Relaxed structures: ScCo2

One point defect at a time was put into ScCo2: Co vacancy; Sc-on-Co antisite; Sc vacancy. The perfect cell has 24 atoms. Its lattice was held, and the atoms relaxed.

ScCo2 (Fd-3m), spin-polarized, relaxed in r2SCAN (our DFT code):
{"group": "Fd-3m", "origin": 2, "cell": {"a": 6.891}, "sites": [["Co", "16d", 0, 0, 0.5], ["Sc", "8a", 0.125, 0.125, 0.125]]}

ScCo2 (Fd-3m), spin-polarized, relaxed in BEEF-vdW (VASP):
{"group": "Fd-3m", "origin": 2, "cell": {"a": 6.917}, "sites": [["Co", "16d", 0, 0, 0.5], ["Sc", "8a", 0.125, 0.125, 0.125]]}

A neutral Co vacancy in ScCo2 (Fd-3m), 24-atom cell, spin-polarized, relaxed in r2SCAN (our DFT code):
{"group": "R-3m", "cell": {"a": 9.745, "c": 11.935}, "sites": [["Co", "9d", 0, 0.5, 0.5], ["Co", "18f", 0, 0.253, 0], ["Co", "18h", 0.0817, 0.1635, 0.6657], ["Sc", "6c", 0, 0, 0.1232], ["Sc", "18h", 0.0001, 0.5, 0.1242]]}

A neutral Co vacancy in ScCo2 (Fd-3m), 24-atom cell, spin-polarized, relaxed in PBEsol (our DFT code):
{"group": "R-3m", "cell": {"a": 9.583, "c": 11.737}, "sites": [["Co", "9d", 0, 0.5, 0.5], ["Co", "18f", 0, 0.2516, 0], ["Co", "18h", 0.0818, 0.1637, 0.6673], ["Sc", "6c", 0, 0, 0.1237], ["Sc", "18h", 0.0003, 0.5002, 0.1244]]}

A neutral Co vacancy in ScCo2 (Fd-3m), 24-atom cell, spin-polarized, relaxed in BEEF-vdW (VASP):
{"group": "R-3m", "cell": {"a": 9.783, "c": 11.981}, "sites": [["Co", "9d", 0, 0.5, 0.5], ["Co", "18f", 0, 0.2514, 0], ["Co", "18h", 0.0818, 0.1636, 0.665], ["Sc", "6c", 0, 0, 0.1242], ["Sc", "18h", 0.0008, 0.5004, 0.8758]]}

A neutral Sc-on-Co antisite in ScCo2 (Fd-3m), 24-atom cell, spin-polarized, relaxed in r2SCAN (our DFT code):
{"group": "R-3m", "cell": {"a": 9.745, "c": 11.935}, "sites": [["Co", "9d", 0, 0.5, 0.5], ["Co", "18f", 0, 0.2503, 0], ["Co", "18h", 0.0859, 0.1718, 0.6723], ["Sc", "3b", 0, 0, 0.5], ["Sc", "6c", 0, 0, 0.1198], ["Sc", "18h", 0.0121, 0.506, 0.8757]]}

A neutral Sc-on-Co antisite in ScCo2 (Fd-3m), 24-atom cell, spin-polarized, relaxed in PBEsol (our DFT code):
{"group": "R-3m", "cell": {"a": 9.583, "c": 11.737}, "sites": [["Co", "9d", 0, 0.5, 0.5], ["Co", "18f", 0, 0.2499, 0], ["Co", "18h", 0.0857, 0.1715, 0.6707], ["Sc", "3b", 0, 0, 0.5], ["Sc", "6c", 0, 0, 0.1206], ["Sc", "18h", 0.0127, 0.5064, 0.876]]}

A neutral Sc-on-Co antisite in ScCo2 (Fd-3m), 24-atom cell, spin-polarized, relaxed in BEEF-vdW (VASP):
{"group": "R-3m", "cell": {"a": 9.783, "c": 11.981}, "sites": [["Co", "9d", 0, 0.5, 0.5], ["Co", "18f", 0, 0.2498, 0], ["Co", "18h", 0.0857, 0.1715, 0.6707], ["Sc", "3b", 0, 0, 0.5], ["Sc", "6c", 0, 0, 0.1207], ["Sc", "18h", 0.0128, 0.5064, 0.8759]]}

A neutral Sc vacancy in ScCo2 (Fd-3m), 24-atom cell, spin-polarized, relaxed in r2SCAN (our DFT code):
{"group": "P-43m", "cell": {"a": 6.891}, "sites": [["Co", "4e", 0.1242, 0.1242, 0.8758], ["Co", "12i", 0.1201, 0.3716, 0.6283], ["Sc", "3d", 0, 0, 0.5], ["Sc", "4e", 0.2808, 0.2808, 0.2808]]}

A neutral Sc vacancy in ScCo2 (Fd-3m), 24-atom cell, spin-polarized, relaxed in PBEsol (our DFT code):
{"group": "P-43m", "cell": {"a": 6.776}, "sites": [["Co", "4e", 0.1237, 0.1237, 0.8763], ["Co", "12i", 0.1169, 0.3696, 0.6304], ["Sc", "3d", 0, 0, 0.5], ["Sc", "4e", 0.2813, 0.2813, 0.2813]]}

A neutral Sc vacancy in ScCo2 (Fd-3m), 24-atom cell, spin-polarized, relaxed in BEEF-vdW (VASP):
{"group": "P-43m", "cell": {"a": 6.917}, "sites": [["Co", "4e", 0.1238, 0.1238, 0.8762], ["Co", "12i", 0.1188, 0.3706, 0.6294], ["Sc", "3d", 0, 0, 0.5], ["Sc", "4e", 0.2794, 0.2794, 0.2794]]}
